Crystal record: Ta8MnFeP2 (P4/m)

Ta8MnFeP2 was built from Ta4FeP (P4/mcc) by making a 2 + 2 superlattice of Fe and Mn (001) planes.

Method
PBEsol: plane-wave DFT (GPAW), gave the structure
MACE-MPA-0: machine-learned potential, relaxed for itself
r2SCAN: meta-GGA DFT (VASP), at the PBEsol geometry
MS0: meta-GGA DFT (VASP), at the PBEsol geometry

Computing times, on virtual CPUs of a shared Intel Xeon server
Method | k-points | One run
PBEsol (GPAW) | 6×6×3 | 12 min on 8 CPUs
r2SCAN (VASP) | 6×6×3 | not given
MS0 (VASP) | 6×6×3 | not given
MACE-MPA-0 | n/a | under 1 s on 1 CPU
PBEsol+DMFT (w2dynamics) | 6×6×4 | not given
One run is the wall time to compute the 24-atom cell from scratch, at fixed geometry with those k-points, plus any analysis of its bands, orbitals and charges, which differs between methods. DMFT's k-points and times are for primitive cells, which can have fewer atoms, and one run covers its bands and all the iterations of its loop.

The formation energy's elemental references include antiferromagnetic fcc Mn and orthorhombic P. MS0 is the first meta-GGA “made simple”. The density of states is a broadened average over interpolated bands, and can be 20% or more from the value at the Fermi level itself. The spins were started parallel, and another order may lie lower.

Properties
Property | Method and value
Formation energy (eV/atom) | PBEsol gives −0.433, MACE-MPA-0 gives −0.409
Spin moment per atom (μB) | PBEsol gives 0.07, r2SCAN gives 0.18, MS0 gives 0.14
Volume per atom (Å³) | PBEsol gives 15.46, MACE-MPA-0 gives 15.76
Bulk modulus (GPa) | MACE-MPA-0 gives 265
Density of states within 0.4 eV of E_F (states/eV per atom) | PBEsol gives 0.89, r2SCAN gives 0.72, MS0 gives 0.77

It has no band gap in PBEsol. Dynamical mean-field theory (PBEsol+DMFT in w2dynamics; U = 6.6 eV and J = 0.82 eV on Fe d; U = 6 eV and J = 0.76 eV on Mn d; a static U of 2 eV on P p) describes the paramagnet at 600 K. Such results depend on U and J, and some true Mott insulators stay metals. The paramagnet is a Fermi liquid. It has a mass enhancement of 1.2 and no large unscreened d moment.

Stability
At 0 K, MACE-MPA-0 finds no imaginary vibration at the zone centre.

Structure
data_Ta8MnFeP2
_symmetry_space_group_name_H-M 'P4/m'
_symmetry_Int_Tables_number 83
_cell_length_a 6.086
_cell_length_b 6.086
_cell_length_c 10.021
_cell_angle_alpha 90
_cell_angle_beta 90
_cell_angle_gamma 90
loop_
_atom_site_label
_atom_site_fract_x
_atom_site_fract_y
_atom_site_fract_z
P1 0.5 0.5 0.126
P2 0.5 0.5 0.376
Mn1 0 0 0.1249
Fe1 0 0 0.3747
Ta1 0.1581 0.3325 0.2507
Ta2 0.3329 0.1592 0
Ta3 0.3316 0.1566 0.5